Crystal record: Cs2CdGeO4 (I-4)

This crystal was derived from K2CdGeO4 (I-4) by replacing K by Cs.

Method
The geometry is from PBEsol (VASP, 520 eV cutoff) under symmetry constraints. Values from the hybrid HSE06 (VASP) and the machine-learned potential MACE-MPA-0 follow a separate relaxation.

Computing times, on virtual CPUs of a shared AMD EPYC server
Method | k-points | One run
PBEsol (VASP) | 6×6×6 | 2.7 min on 1 CPU
r2SCAN (VASP) | 6×6×6 | 3.6 min on 2 CPUs
rMGGAC (VASP) | 6×6×6 | 7.6 min on 2 CPUs
DD-RSH-CAM (VASP) | 3×3×3 | 3.2 min on 8 CPUs
HSE06 (VASP) | 3×3×3 | 2.5 min on 16 CPUs
MACE-MPA-0 | n/a | under 1 s on 1 CPU
One run is the wall time to compute the 8-atom cell from scratch, at fixed geometry with those k-points, plus any analysis of its bands, orbitals and charges, which differs between methods. One run of DD-RSH-CAM (VASP) leaves out the run for its permittivity. Semilocal runs correct the energies, forces and stresses of HSE06 (VASP) for a coarse k-mesh, and a single run's time leaves them out.

The HSE06 k-mesh is coarse, which can put its gap about 0.05 eV off.

Properties
Band gap (eV): PBEsol gives 2.50, HSE06 gives 4.14
Formation energy (eV/atom): PBEsol gives −1.628, HSE06 gives −1.609, MACE-MPA-0 gives −1.676
Volume per atom (Å³): PBEsol gives 19.20, HSE06 gives 19.82, MACE-MPA-0 gives 20.58
Mean static permittivity: PBEsol gives 15.3
Bulk modulus (GPa): PBEsol gives 54, MACE-MPA-0 gives 44
Harmonic-mean electron mass (m_e): PBEsol gives 0.360

In PBEsol the gap is indirect; the valence edge is mainly O p; the conduction edge is mainly Cd s, O p and O s. The hybrid DD-RSH-CAM in the program VASP disagrees on the band gap, giving 5.78 eV.

Stability
At 0 K, PBEsol finds no imaginary vibration at the zone centre, though MACE-MPA-0 finds it unstable, with imaginary vibration in a supercell of 64 atoms (down to 39i cm⁻¹).

Structure
data_Cs2CdGeO4
_symmetry_space_group_name_H-M 'I-4'
_symmetry_Int_Tables_number 82
_cell_length_a 6.184
_cell_length_b 6.184
_cell_length_c 8.034
_cell_angle_alpha 90
_cell_angle_beta 90
_cell_angle_gamma 90
loop_
_atom_site_label
_atom_site_fract_x
_atom_site_fract_y
_atom_site_fract_z
O1 0.2129 0.3856 0.1304
Cs1 0 0 0
Cs2 0.5 0 0.25
Ge1 0 0.5 0.25
Cd1 0 0 0.5

Ge has 4 O at 1.78 Å.